Co6ZrSnGe5 (P-6m2)

This crystal was modelled from Co6ZrSiGe5 (P-6m2; itself made from ZrCo6Ge6 by substitution) by replacing Si by Sn.

The geometry is from PBEsol (GPAW, 650 eV cutoff) under symmetry constraints. Values from the machine-learned potential PET-OMat-S follow a separate relaxation.

Computing times, on virtual CPUs of a shared server
Method | k-points | One run
PBEsol (GPAW) | 7×7×4 | 1.9 min on 8 CPUs
PET-OMat-S | n/a | under 1 s on 1 CPU
One run is the wall time to compute the 13-atom cell from scratch, at fixed geometry with those k-points, plus any analysis of its bands, orbitals and charges, which differs between methods.

A machine-learned potential finds that this structure, once disturbed, distorts and gains at least 10 meV per atom. The density of states is a broadened average over interpolated bands, and can be 20% or more from the value at the Fermi level itself. The properties listed below are for a state with no moment on Co.

The crystal is hexagonal, P-6m2 (No. 187), with a = 5.032 Å, c = 7.869 Å. Its sites are Sn 1f (2/3, 1/3, 1/2); Co 6n (0.3288, 0.1644, 0.241); Ge 1b (0, 0, 1/2), 2h (1/3, 2/3, 0.336), 1e (2/3, 1/3, 0), 1a (0, 0, 0); Zr 1c (1/3, 2/3, 0).

Property | PBEsol | PET-OMat-S
Formation energy (eV/atom) | −0.369 | −0.289
Volume per atom (Å³) | 13.27 | 13.77
Bulk modulus (GPa) | n/a | 162
Density of states within 0.4 eV of E_F (states/eV per atom) | 0.77 | n/a

It has no band gap in PBEsol, and the states at the Fermi level are mainly Co d.

At 0 K, PET-OMat-S finds it unstable, with imaginary vibration at the zone centre (down to 107i cm⁻¹).